Relaxed structures: HfTiGe2O8

Hydrostatic pressure was applied to HfTiGe2O8. The atoms and the lattice relaxed at each pressure.

HfTiGe2O8 (I-4), relaxed in vdW-DF3-opt1 (Quantum ESPRESSO):
{"group": "I-4", "cell": {"a": 4.787, "c": 10.37}, "sites": [["Ge", "2b", 0, 0, 0.5], ["Ge", "2d", 0, 0.5, 0.75], ["Hf", "2a", 0, 0, 0], ["O", "8g", 0.1777, 0.2688, 0.4148], ["O", "8g", 0.1869, 0.7756, 0.8298], ["Ti", "2c", 0, 0.5, 0.25]]}

HfTiGe2O8 (I-4), at 2 GPa, relaxed in r2SCAN (our DFT code):
{"group": "I-4", "cell": {"a": 4.766, "c": 10.364}, "sites": [["Ge", "2b", 0, 0, 0.5], ["Ge", "2d", 0, 0.5, 0.75], ["Hf", "2a", 0, 0, 0], ["O", "8g", 0.1768, 0.2675, 0.4157], ["O", "8g", 0.1863, 0.7742, 0.8288], ["Ti", "2c", 0, 0.5, 0.25]]}

HfTiGe2O8 (I-4), at 2 GPa, relaxed in PBEsol (our DFT code):
{"group": "I-4", "cell": {"a": 4.765, "c": 10.31}, "sites": [["Ge", "2b", 0, 0, 0.5], ["Ge", "2d", 0, 0.5, 0.75], ["Hf", "2a", 0, 0, 0], ["O", "8g", 0.1783, 0.268, 0.4141], ["O", "8g", 0.1881, 0.7748, 0.8301], ["Ti", "2c", 0, 0.5, 0.25]]}

HfTiGe2O8 (I-4), at 2 GPa, relaxed in vdW-DF3-opt1 (Quantum ESPRESSO):
{"group": "I-4", "cell": {"a": 4.776, "c": 10.325}, "sites": [["Ge", "2b", 0, 0, 0.5], ["Ge", "2d", 0, 0.5, 0.75], ["Hf", "2a", 0, 0, 0], ["O", "8g", 0.1775, 0.2688, 0.4144], ["O", "8g", 0.1869, 0.7753, 0.8302], ["Ti", "2c", 0, 0.5, 0.25]]}

HfTiGe2O8 (I-4), at 2 GPa, relaxed in LDA (SIESTA):
{"group": "I-4", "cell": {"a": 4.745, "c": 10.178}, "sites": [["Ge", "2b", 0, 0, 0.5], ["Ge", "2d", 0, 0.5, 0.75], ["Hf", "2a", 0, 0, 0], ["O", "8g", 0.1798, 0.2696, 0.4124], ["O", "8g", 0.1892, 0.7755, 0.8322], ["Ti", "2c", 0, 0.5, 0.25]]}

HfTiGe2O8 (I-4), at 4 GPa, relaxed in r2SCAN (our DFT code):
{"group": "I-4", "cell": {"a": 4.756, "c": 10.319}, "sites": [["Ge", "2b", 0, 0, 0.5], ["Ge", "2d", 0, 0.5, 0.75], ["Hf", "2a", 0, 0, 0], ["O", "8g", 0.1766, 0.2676, 0.4152], ["O", "8g", 0.1863, 0.7739, 0.8292], ["Ti", "2c", 0, 0.5, 0.25]]}

HfTiGe2O8 (I-4), at 4 GPa, relaxed in PBEsol (our DFT code):
{"group": "I-4", "cell": {"a": 4.755, "c": 10.269}, "sites": [["Ge", "2b", 0, 0, 0.5], ["Ge", "2d", 0, 0.5, 0.75], ["Hf", "2a", 0, 0, 0], ["O", "8g", 0.1782, 0.268, 0.4137], ["O", "8g", 0.1882, 0.7745, 0.8305], ["Ti", "2c", 0, 0.5, 0.25]]}

HfTiGe2O8 (I-4), at 4 GPa, relaxed in vdW-DF3-opt1 (Quantum ESPRESSO):
{"group": "I-4", "cell": {"a": 4.766, "c": 10.284}, "sites": [["Ge", "2b", 0, 0, 0.5], ["Ge", "2d", 0, 0.5, 0.75], ["Hf", "2a", 0, 0, 0], ["O", "8g", 0.1774, 0.2688, 0.4139], ["O", "8g", 0.1871, 0.775, 0.8305], ["Ti", "2c", 0, 0.5, 0.25]]}

HfTiGe2O8 (I-4), at 4 GPa, relaxed in LDA (SIESTA):
{"group": "I-4", "cell": {"a": 4.734, "c": 10.144}, "sites": [["Ge", "2b", 0, 0, 0.5], ["Ge", "2d", 0, 0.5, 0.75], ["Hf", "2a", 0, 0, 0], ["O", "8g", 0.1798, 0.2695, 0.4121], ["O", "8g", 0.1893, 0.7752, 0.8325], ["Ti", "2c", 0, 0.5, 0.25]]}

HfTiGe2O8 (I-4), at 8 GPa, relaxed in r2SCAN (our DFT code):
{"group": "I-4", "cell": {"a": 4.737, "c": 10.239}, "sites": [["Ge", "2b", 0, 0, 0.5], ["Ge", "2d", 0, 0.5, 0.75], ["Hf", "2a", 0, 0, 0], ["O", "8g", 0.1762, 0.2677, 0.4144], ["O", "8g", 0.1863, 0.7734, 0.8299], ["Ti", "2c", 0, 0.5, 0.25]]}

HfTiGe2O8 (I-4), at 8 GPa, relaxed in PBEsol (our DFT code):
{"group": "I-4", "cell": {"a": 4.735, "c": 10.191}, "sites": [["Ge", "2b", 0, 0, 0.5], ["Ge", "2d", 0, 0.5, 0.75], ["Hf", "2a", 0, 0, 0], ["O", "8g", 0.178, 0.2679, 0.4129], ["O", "8g", 0.1884, 0.7738, 0.8312], ["Ti", "2c", 0, 0.5, 0.25]]}

HfTiGe2O8 (I-4), at 8 GPa, relaxed in vdW-DF3-opt1 (Quantum ESPRESSO):
{"group": "I-4", "cell": {"a": 4.745, "c": 10.208}, "sites": [["Ge", "2b", 0, 0, 0.5], ["Ge", "2d", 0, 0.5, 0.75], ["Hf", "2a", 0, 0, 0], ["O", "8g", 0.1772, 0.2687, 0.4132], ["O", "8g", 0.1873, 0.7743, 0.8312], ["Ti", "2c", 0, 0.5, 0.25]]}

HfTiGe2O8 (I-4), at 8 GPa, relaxed in LDA (SIESTA):
{"group": "I-4", "cell": {"a": 4.715, "c": 10.079}, "sites": [["Ge", "2b", 0, 0, 0.5], ["Ge", "2d", 0, 0.5, 0.75], ["Hf", "2a", 0, 0, 0], ["O", "8g", 0.1798, 0.2693, 0.4114], ["O", "8g", 0.1897, 0.7745, 0.8331], ["Ti", "2c", 0, 0.5, 0.25]]}
